Relaxed structures: ZrIrCu

In ZrIrCu, every Zr atom was replaced by Sc, Ti, Hf or Ta. Each began in the structure of ZrIrCu, and the atoms and the lattice relaxed within its symmetry.

ZrIrCu (Cmcm), relaxed in OFR2 (VASP):
{"group": "Cmcm", "cell": {"a": 4.174, "b": 9.145, "c": 5.075}, "sites": [["Cu", "4a", 0, 0, 0], ["Ir", "4c", 0, 0.4004, 0.25], ["Zr", "4c", 0, 0.2886, 0.75]]}

ZrIrCu (Cmcm), relaxed in r2SCAN+D3(BJ)-ATM (our DFT code):
{"group": "Cmcm", "cell": {"a": 4.175, "b": 9.164, "c": 5.092}, "sites": [["Cu", "4a", 0, 0, 0], ["Ir", "4c", 0, 0.4008, 0.25], ["Zr", "4c", 0, 0.2885, 0.75]]}

ZrIrCu (Cmcm), relaxed in HSEsol+SOC (our DFT code):
{"group": "Cmcm", "cell": {"a": 4.176, "b": 9.067, "c": 5.056}, "sites": [["Cu", "4a", 0, 0, 0], ["Ir", "4c", 0, 0.4021, 0.25], ["Zr", "4c", 0, 0.2876, 0.75]]}

ZrIrCu (Cmcm), relaxed in LDA (SIESTA):
{"group": "Cmcm", "cell": {"a": 4.147, "b": 9.041, "c": 5.014}, "sites": [["Cu", "4a", 0, 0, 0], ["Ir", "4c", 0, 0.4016, 0.25], ["Zr", "4c", 0, 0.2884, 0.75]]}

ScIrCu (Cmcm), relaxed in PBEsol (our DFT code):
{"group": "Cmcm", "cell": {"a": 4.17, "b": 9.047, "c": 4.982}, "sites": [["Cu", "4a", 0, 0, 0], ["Ir", "4c", 0, 0.4123, 0.25], ["Sc", "4c", 0, 0.2861, 0.75]]}

ScIrCu (Cmcm), relaxed in r2SCAN+D3(BJ)-ATM (our DFT code):
{"group": "Cmcm", "cell": {"a": 4.171, "b": 9.103, "c": 4.998}, "sites": [["Cu", "4a", 0, 0, 0], ["Ir", "4c", 0, 0.4115, 0.75], ["Sc", "4c", 0, 0.2861, 0.25]]}

ScIrCu (Cmcm), relaxed in HSE06 (our DFT code):
{"group": "Cmcm", "cell": {"a": 4.2, "b": 9.108, "c": 5.036}, "sites": [["Cu", "4a", 0, 0, 0], ["Ir", "4c", 0, 0.4095, 0.25], ["Sc", "4c", 0, 0.2877, 0.75]]}

ScIrCu (Cmcm), relaxed in HSEsol+SOC (our DFT code):
{"group": "Cmcm", "cell": {"a": 4.17, "b": 9.045, "c": 4.978}, "sites": [["Cu", "4a", 0, 0, 0], ["Ir", "4c", 0, 0.4134, 0.75], ["Sc", "4c", 0, 0.285, 0.25]]}

ScIrCu (Cmcm), relaxed in LDA (SIESTA):
{"group": "Cmcm", "cell": {"a": 4.139, "b": 8.933, "c": 4.932}, "sites": [["Cu", "4a", 0, 0, 0], ["Ir", "4c", 0, 0.4101, 0.25], ["Sc", "4c", 0, 0.2874, 0.75]]}

TiIrCu (Cmcm), unstable to distortion according to a learned potential, relaxed in r2SCAN (our DFT code):
{"group": "Cmcm", "cell": {"a": 4.186, "b": 8.535, "c": 4.857}, "sites": [["Cu", "4a", 0, 0, 0], ["Ir", "4c", 0, 0.3943, 0.25], ["Ti", "4c", 0, 0.2875, 0.75]]}

TiIrCu (Cmcm), unstable to distortion according to a learned potential, relaxed in PBEsol (our DFT code):
{"group": "Cmcm", "cell": {"a": 4.17, "b": 8.453, "c": 4.842}, "sites": [["Cu", "4a", 0, 0, 0], ["Ir", "4c", 0, 0.3951, 0.25], ["Ti", "4c", 0, 0.2875, 0.75]]}

TiIrCu (Cmcm), unstable to distortion according to a learned potential, relaxed in r2SCAN+D3(BJ)-ATM (our DFT code):
{"group": "Cmcm", "cell": {"a": 4.178, "b": 8.499, "c": 4.847}, "sites": [["Cu", "4a", 0, 0, 0], ["Ir", "4c", 0, 0.394, 0.25], ["Ti", "4c", 0, 0.2879, 0.75]]}

TiIrCu (Cmcm), unstable to distortion according to a learned potential, relaxed in HSE06 (our DFT code):
{"group": "Cmcm", "cell": {"a": 4.207, "b": 8.492, "c": 4.854}, "sites": [["Cu", "4a", 0, 0, 0], ["Ir", "4c", 0, 0.3919, 0.25], ["Ti", "4c", 0, 0.2894, 0.75]]}

TiIrCu (Cmcm), unstable to distortion according to a learned potential, relaxed in HSEsol+SOC (our DFT code):
{"group": "Cmcm", "cell": {"a": 4.171, "b": 8.411, "c": 4.818}, "sites": [["Cu", "4a", 0, 0, 0], ["Ir", "4c", 0, 0.3944, 0.25], ["Ti", "4c", 0, 0.2886, 0.75]]}

TiIrCu (Cmcm), unstable to distortion according to a learned potential, relaxed in LDA (SIESTA):
{"group": "Cmcm", "cell": {"a": 4.15, "b": 8.328, "c": 4.806}, "sites": [["Cu", "4a", 0, 0, 0], ["Ir", "4c", 0, 0.3926, 0.25], ["Ti", "4c", 0, 0.2893, 0.75]]}

HfIrCu (Cmcm), relaxed in r2SCAN+D3(BJ)-ATM (our DFT code):
{"group": "Cmcm", "cell": {"a": 4.185, "b": 9.062, "c": 5.048}, "sites": [["Cu", "4a", 0, 0, 0], ["Hf", "4c", 0, 0.2877, 0.75], ["Ir", "4c", 0, 0.4007, 0.25]]}

HfIrCu (Cmcm), relaxed in HSEsol+SOC (our DFT code):
{"group": "Cmcm", "cell": {"a": 4.172, "b": 9.004, "c": 5.032}, "sites": [["Cu", "4a", 0, 0, 0], ["Hf", "4c", 0, 0.2867, 0.75], ["Ir", "4c", 0, 0.4024, 0.25]]}

HfIrCu (Cmcm), relaxed in LDA (SIESTA):
{"group": "Cmcm", "cell": {"a": 4.152, "b": 8.923, "c": 4.973}, "sites": [["Cu", "4a", 0, 0, 0], ["Hf", "4c", 0, 0.2882, 0.75], ["Ir", "4c", 0, 0.4005, 0.25]]}

TaIrCu (Cmcm), relaxed in PBEsol (our DFT code):
{"group": "Cmcm", "cell": {"a": 4.202, "b": 8.691, "c": 4.905}, "sites": [["Cu", "4a", 0, 0, 0], ["Ir", "4c", 0, 0.3965, 0.25], ["Ta", "4c", 0, 0.2824, 0.75]]}

TaIrCu (Cmcm), relaxed in OFR2 (VASP):
{"group": "Cmcm", "cell": {"a": 4.212, "b": 8.709, "c": 4.908}, "sites": [["Cu", "4a", 0, 0, 0], ["Ir", "4c", 0, 0.3954, 0.25], ["Ta", "4c", 0, 0.2821, 0.75]]}

TaIrCu (Cmcm), relaxed in r2SCAN+D3(BJ)-ATM (our DFT code):
{"group": "Cmcm", "cell": {"a": 4.215, "b": 8.72, "c": 4.913}, "sites": [["Cu", "4a", 0, 0, 0], ["Ir", "4c", 0, 0.3956, 0.25], ["Ta", "4c", 0, 0.282, 0.75]]}

TaIrCu (Cmcm), relaxed in HSE06 (our DFT code):
{"group": "Cmcm", "cell": {"a": 4.228, "b": 8.765, "c": 4.909}, "sites": [["Cu", "4a", 0, 0, 0], ["Ir", "4c", 0, 0.395, 0.25], ["Ta", "4c", 0, 0.2811, 0.75]]}

TaIrCu (Cmcm), relaxed in HSEsol+SOC (our DFT code):
{"group": "Cmcm", "cell": {"a": 4.194, "b": 8.708, "c": 4.87}, "sites": [["Cu", "4a", 0, 0, 0], ["Ir", "4c", 0, 0.3967, 0.25], ["Ta", "4c", 0, 0.2811, 0.75]]}

TaIrCu (Cmcm), relaxed in LDA (SIESTA):
{"group": "Cmcm", "cell": {"a": 4.174, "b": 8.603, "c": 4.87}, "sites": [["Cu", "4a", 0, 0, 0], ["Ir", "4c", 0, 0.3957, 0.25], ["Ta", "4c", 0, 0.2828, 0.75]]}

TiIrCu (Cmcm), held on the lattice of ZrIrCu, relaxed in r2SCAN (our DFT code):
{"group": "Cmcm", "cell": {"a": 4.186, "b": 9.191, "c": 5.102}, "sites": [["Cu", "4a", 0, 0, 0], ["Ir", "4c", 0, 0.392, 0.25], ["Ti", "4c", 0, 0.2822, 0.75]]}

TiIrCu (Cmcm), held on the lattice of ZrIrCu, relaxed in PBEsol (our DFT code):
{"group": "Cmcm", "cell": {"a": 4.174, "b": 9.108, "c": 5.059}, "sites": [["Cu", "4a", 0, 0, 0], ["Ir", "4c", 0, 0.3941, 0.25], ["Ti", "4c", 0, 0.283, 0.75]]}

TiIrCu (Cmcm), held on the lattice of ZrIrCu, relaxed in r2SCAN+D3(BJ)-ATM (our DFT code):
{"group": "Cmcm", "cell": {"a": 4.175, "b": 9.165, "c": 5.091}, "sites": [["Cu", "4a", 0, 0, 0], ["Ir", "4c", 0, 0.3921, 0.25], ["Ti", "4c", 0, 0.2826, 0.75]]}

TiIrCu (Cmcm), held on the lattice of ZrIrCu, relaxed in HSE06 (our DFT code):
{"group": "Cmcm", "cell": {"a": 4.215, "b": 9.134, "c": 5.1}, "sites": [["Cu", "4a", 0, 0, 0], ["Ir", "4c", 0, 0.3892, 0.25], ["Ti", "4c", 0, 0.2834, 0.75]]}

TiIrCu (Cmcm), held on the lattice of ZrIrCu, relaxed in HSEsol+SOC (our DFT code):
{"group": "Cmcm", "cell": {"a": 4.176, "b": 9.067, "c": 5.057}, "sites": [["Cu", "4a", 0, 0, 0], ["Ir", "4c", 0, 0.3927, 0.25], ["Ti", "4c", 0, 0.2834, 0.75]]}

TiIrCu (Cmcm), held on the lattice of ZrIrCu, relaxed in LDA (SIESTA):
{"group": "Cmcm", "cell": {"a": 4.147, "b": 9.042, "c": 5.014}, "sites": [["Cu", "4a", 0, 0, 0], ["Ir", "4c", 0, 0.3927, 0.25], ["Ti", "4c", 0, 0.2845, 0.75]]}
